Crystal record: CrFe2Al3 (R32)

The starting structure is that of MoAl5 (R-3c), with the Al on one of its sites replaced by Fe, and Mo replaced by Cr.

Method
VASP relaxed the atoms and the lattice in PBE, with PBE PAW potentials (Al, Cr_pv, Fe_pv), a 520 eV cutoff, Gaussian smearing of 0.1 eV and 7×7×7 k-points along the computed cell's own vectors. The spins are collinear and spin–orbit coupling is left out, so no moment has an orbital part. An atom's moment is the part within a sphere round it, so the atoms' moments needn't add up to the cell's. In a test, such moments on V to Ni lay typically 0.2 to 0.4 μB from measured ordered moments. In a test, a search of spin orders like the one below ended with antiparallel spins for three in four known antiferromagnets, and with parallel ones for seven in eight ferromagnets.

Computing times, on virtual CPUs of a shared server
Method | k-points | Work | Runs | Total CPU time
PBE (VASP) | 7×7×7 | 1 cell of 24 atoms, relaxed | 9 | 12 h
A total includes any relaxation, mostly from another method's geometry, and further runs for band edges, spin states, other properties or references, whose cells and meshes can differ.

The relaxed crystal lies within 0.1 Å of the higher symmetry R-3c. In a test of crystals so near a higher symmetry, about one in twenty had stopped over 1 meV per atom short of its minimum. The PBE formation energy is against the pure elements, each relaxed by the same method, and has no fitted corrections. In a test on known compounds, such values lay typically 0.05 eV per atom from measured enthalpies, and over 0.18 in one case of ten. It doesn't show whether the crystal is stable against other compounds.

Structure
The crystal is trigonal (R32). Its 24-atom cell in fractional coordinates:
a, b, c = 4.662, 4.662, 16.638 Å; α, β, γ = 90°, 81.95°, 60°
Al 0.9161 0.875 0.625
Al 0.0816 0.625 0.875
Al 0.4184 0.9566 0.875
Al 0.5839 0.5411 0.625
Al 0.75 0.2934 0.875
Al 0.25 0.2089 0.625
Al 0.9161 0.375 0.125
Al 0.0816 0.125 0.375
Al 0.4184 0.4566 0.375
Al 0.5839 0.0411 0.125
Al 0.75 0.7934 0.375
Al 0.25 0.7089 0.125
Cr 0.0003 0.9998 0.9995
Cr 0.4997 0.2502 0.7505
Cr 0.0003 0.4998 0.4995
Cr 0.4997 0.7502 0.2505
Fe 0.8326 0.5837 0.7511
Fe 0.6674 0.6663 0.9989
Fe 0.1677 0.9161 0.7484
Fe 0.3323 0.8339 0.5016
Fe 0.8326 0.0837 0.2511
Fe 0.6674 0.1663 0.4989
Fe 0.1677 0.4161 0.2484
Fe 0.3323 0.3339 0.0016

Spin moments in μB, in the same order of atoms:
PBE: 0.00 −0.03 −0.03 0.00 −0.03 0.00 0.00 0.03 0.03 0.00 0.03 0.00 0.69 0.69 −0.69 −0.69 1.67 1.67 1.86 −1.86 −1.67 −1.67 −1.86 1.86

Results
Net spin moment of the 24-atom cell: PBE gives 0.00 μB
Formation energy: PBE gives −0.128 eV/atom
Volume: PBE gives 12.88 Å³ per atom

In PBE the state given has antiparallel spins that cancel, and no gap or one of under 0.1 eV. Its spins started with sizes of 3 μB on Cr and 3 μB on Fe. The cell was doubled to hold this order. The crystal was first relaxed from a start with parallel spins, and two other patterns of signs were then tried at that geometry. The lower lay 13 meV per atom of Cr or Fe below the first state, so it was relaxed in its turn and is the one given. The first had parallel spins, with a net moment of 15.19 μB for this cell. An order that wasn't tried may lie lower. The relaxation kept the symmetry of the atoms and their starting spins. Any distortions of under 0.02 Å were then averaged out. The crystal started in the space group R-3c and ended in R32. That change may belong to this one state at 0 K, and need not be seen in a sample.